Relaxed structures: Co3Ge2

In Co3Ge2, every Ge atom was replaced by Al or Si. Each began in the structure of Co3Ge2, and the atoms and the lattice relaxed within its symmetry.

Co3Ge2 (R-3m), spin-polarized, relaxed in r2SCAN:
{"group": "R-3m", "cell": {"a": 4.949, "c": 18.35}, "sites": [["Co", "18h", 0.0018, 0.5009, 0.1058], ["Ge", "6c", 0, 0, 0.1173], ["Ge", "6c", 0, 0, 0.3323]]}

Co3Ge2 (R-3m), spin-polarized, relaxed in r2SCAN+rVV10:
{"group": "R-3m", "cell": {"a": 4.932, "c": 18.229}, "sites": [["Co", "18h", 0.0018, 0.5009, 0.1059], ["Ge", "6c", 0, 0, 0.1166], ["Ge", "6c", 0, 0, 0.3323]]}

Co3Ge2 (R-3m), spin-polarized, relaxed in HSE06 (doubtful):
{"group": "R-3m", "cell": {"a": 4.981, "c": 19.95}, "sites": [["Co", "18h", 0.0005, 0.5003, 0.1038], ["Ge", "6c", 0, 0, 0.1216], ["Ge", "6c", 0, 0, 0.3347]]}

Co3Al2 (R-3m), spin-polarized, relaxed in r2SCAN+rVV10:
{"group": "R-3m", "cell": {"a": 4.931, "c": 18.147}, "sites": [["Al", "6c", 0, 0, 0.101], ["Al", "6c", 0, 0, 0.3348], ["Co", "18h", 0.0001, 0.5, 0.8882]]}

Co3Al2 (R-3m), spin-polarized, relaxed in HSE06 (doubtful):
{"group": "R-3m", "cell": {"a": 4.999, "c": 18.757}, "sites": [["Al", "6c", 0, 0, 0.0992], ["Al", "6c", 0, 0, 0.3338], ["Co", "18h", 0.0032, 0.5016, 0.889]]}

Co3Si2 (R-3m), spin-polarized, relaxed in r2SCAN:
{"group": "R-3m", "cell": {"a": 4.822, "c": 17.435}, "sites": [["Co", "18h", 0.0029, 0.5014, 0.1048], ["Si", "6c", 0, 0, 0.1183], ["Si", "6c", 0, 0, 0.3323]]}

Co3Si2 (R-3m), spin-polarized, relaxed in HSE06 (doubtful):
{"group": "R-3m", "cell": {"a": 4.9, "c": 18.17}, "sites": [["Co", "18h", 0.0017, 0.5008, 0.1044], ["Si", "6c", 0, 0, 0.12], ["Si", "6c", 0, 0, 0.3319]]}

Co3Si2 (R-3m), held on the lattice of Co3Ge2, spin-polarized, relaxed in r2SCAN:
{"group": "R-3m", "cell": {"a": 4.949, "c": 18.349}, "sites": [["Co", "18h", 0.0026, 0.5013, 0.1029], ["Si", "6c", 0, 0, 0.1236], ["Si", "6c", 0, 0, 0.3316]]}

Co3Si2 (R-3m), held on the lattice of Co3Ge2, spin-polarized, relaxed in HSE06 (doubtful):
{"group": "R-3m", "cell": {"a": 4.983, "c": 19.935}, "sites": [["Co", "18h", 0.0007, 0.5003, 0.8981], ["Si", "6c", 0, 0, 0.1265], ["Si", "6c", 0, 0, 0.3359]]}
